Relaxed structures: In3Al2As4Sb

In In3Al2As4Sb, one Al atom in 6 (next to 4 As) was replaced by Mg or Si. All runs used one cell of 30 atoms, in which the atoms and the lattice relaxed.

In3Al2As4Sb (Cm), relaxed in PBE (VASP):
{"group": "Cm", "cell": {"a": 7.451, "b": 4.304, "c": 17.867, "beta": 98.0}, "sites": [["Al", "2a", 0.0512, 0.5, 0.6531], ["Al", "2a", 0.2474, 0.5, 0.2418], ["As", "2a", 0.0977, 0.5, 0.7929], ["As", "2a", 0.2044, 0, 0.6129], ["As", "2a", 0.4006, 0, 0.2016], ["As", "2a", 0.4987, 0.5, 0.9965], ["In", "2a", 0.1539, 0, 0.4622], ["In", "2a", 0.3497, 0, 0.0494], ["In", "2a", 0.4487, 0.5, 0.8458], ["Sb", "2a", 0.2976, 0.5, 0.3936]]}

Mg substituting for Al (next to 4 As) in In3Al2As4Sb (Cm), 1 in 6, relaxed in PBE (VASP):
30
Lattice="6.4431 -3.7199 -0.0003 6.4463 3.7254 -0.0001 -2.1482 1.2403 17.7946" pbc="T T T"
As 0.011 0.008 0.058
As 4.295 -0.012 0.058
As 8.588 0.007 0.058
In 4.295 0.014 2.746
In 8.608 -0.005 2.747
In 6.435 3.72 2.746
As 4.301 2.482 3.632
As 6.445 -1.237 3.687
As 8.594 2.484 3.687
Al 2.147 -1.24 6.191
Al 6.444 -1.237 6.191
Mg 4.297 2.484 6.233
As 4.296 -2.363 6.871
As 2.048 1.183 6.871
As 6.547 1.185 6.872
In 4.295 -2.419 9.485
In 2.096 1.211 9.485
In 6.495 1.215 9.486
Sb 4.296 0.049 10.817
Sb 8.636 -0.021 10.813
Sb 6.405 3.702 10.817
Al 4.294 0.011 13.52
Al 8.597 0.001 13.514
Al 6.437 3.723 13.52
As 6.444 -1.235 14.214
As 4.293 2.486 14.24
As 8.591 2.484 14.214
In 6.45 -1.234 16.925
In 4.291 2.487 16.944
In 8.594 2.478 16.925

Si substituting for Al (next to 4 As) in In3Al2As4Sb (Cm), 1 in 6, spin-polarized, relaxed in PBE (VASP):
30
Lattice="6.4836 -3.7433 0.0041 6.4768 3.7316 0.002 -2.1528 1.2429 17.614" pbc="T T T"
As 4.318 0.009 0.066
As 8.648 -0.012 0.067
As 6.464 3.727 0.066
In 0.005 -0.003 2.728
In 4.326 -0.006 2.73
In 8.643 -0.009 2.732
As 6.483 -1.254 3.638
As 2.164 -1.248 3.636
As 4.318 2.488 3.728
Al 6.486 -1.254 6.094
Al 8.642 2.481 6.094
Si 4.322 2.485 6.152
As 2.162 1.245 6.803
As 6.483 1.238 6.807
As 10.799 1.233 6.807
In 6.474 1.243 9.489
In 10.801 1.219 9.488
In 2.174 1.251 9.484
Sb 0.01 0.005 10.664
Sb 4.321 -0.015 10.666
Sb 8.634 -0.004 10.678
Al 0.01 -0.004 13.351
Al 4.329 -0.01 13.353
Al 8.648 -0.012 13.364
As 6.485 -1.258 14.059
As 2.168 -1.248 14.057
As 4.328 2.482 14.052
In 6.484 -1.26 16.749
In 2.17 -1.245 16.746
In 4.333 2.479 16.743
